Relaxed structures: In3Au2Sb5

In In3Au2Sb5, a fraction x of the Sb atoms was replaced by P. Every composition used one cell of 10 atoms with 5 of these sites, and the atoms and the lattice relaxed.

In3Au2Sb3P2 (C2/m), relaxed in PBEsol (VASP):
{"group": "C2/m", "cell": {"a": 13.94, "b": 3.893, "c": 9.77, "beta": 121.03}, "sites": [["Au", "4i", 0.2116, 0, 0.2879], ["In", "2c", 0, 0, 0.5], ["In", "4i", 0.1234, 0.5, 0.902], ["P", "4i", 0.2065, 0, 0.7892], ["Sb", "2a", 0, 0, 0], ["Sb", "4i", 0.1199, 0.5, 0.3889]]}

In3Au2Sb2P3 (Cm), relaxed in PBEsol (VASP):
{"group": "Cm", "cell": {"a": 13.481, "b": 3.811, "c": 9.698, "beta": 120.84}, "sites": [["Au", "2a", 0.2152, 0, 0.3078], ["Au", "2a", 0.3037, 0.5, 0.7029], ["In", "2a", 0.1148, 0.5, 0.8786], ["In", "2a", 0.3738, 0, 0.096], ["In", "2a", 0.4836, 0.5, 0.5109], ["P", "2a", 0.2152, 0, 0.7802], ["P", "2a", 0.2908, 0.5, 0.2094], ["P", "2a", 0.3814, 0, 0.6069], ["Sb", "2a", 0.0096, 0, 0.0091], ["Sb", "2a", 0.1119, 0.5, 0.3982]]}

In3Au2SbP4 (Cm), unstable to distortion according to a learned potential, relaxed in PBEsol (VASP):
{"group": "Cm", "cell": {"a": 12.813, "b": 3.809, "c": 9.531, "beta": 119.88}, "sites": [["Au", "2a", 0.2097, 0, 0.2869], ["Au", "2a", 0.3053, 0.5, 0.7174], ["In", "2a", 0.0993, 0.5, 0.8966], ["In", "2a", 0.3928, 0, 0.0842], ["In", "2a", 0.4831, 0.5, 0.5104], ["P", "2a", 0.0062, 0, 0.0046], ["P", "2a", 0.2092, 0, 0.7883], ["P", "2a", 0.2951, 0.5, 0.2004], ["P", "2a", 0.3806, 0, 0.6084], ["Sb", "2a", 0.1187, 0.5, 0.4029]]}

In3Au2P5 (C2/m), unstable to distortion according to a learned potential, relaxed in PBEsol (VASP):
{"group": "C2/m", "cell": {"a": 12.436, "b": 3.78, "c": 9.235, "beta": 119.25}, "sites": [["Au", "4i", 0.1975, 0, 0.2984], ["In", "2c", 0, 0, 0.5], ["In", "4i", 0.0992, 0.5, 0.895], ["P", "2a", 0, 0, 0], ["P", "4i", 0.1164, 0.5, 0.3992], ["P", "4i", 0.2139, 0, 0.7897]]}
